Relaxed structures: TiO2

Films of TiO2 with (110) faces were cut to different thicknesses. Each has the bulk's composition, and bare surfaces. The in-plane lattice was held at the bulk's, and all atoms relaxed.

The (110) surface of TiO2 (P42/mnm), 9.6 Å film, relaxed in LDA:
18
Lattice="6.4319 0 0 0 2.9171 0 0 0 21.9537" pbc="T T F"
O 0 0 6.558
Ti 0 1.459 7.63
O 2.017 1.459 7.594
O 4.415 1.459 7.594
Ti 3.216 0 7.885
O 0 0 9.067
O 3.216 0 9.704
Ti 0 0 10.977
O 1.316 1.459 10.977
Ti 3.216 1.459 10.977
O 5.116 1.459 10.977
O 3.216 0 12.25
O 0 0 12.887
Ti 3.216 0 14.069
Ti 0 1.459 14.324
O 2.017 1.459 14.36
O 4.415 1.459 14.36
O 0 0 15.396
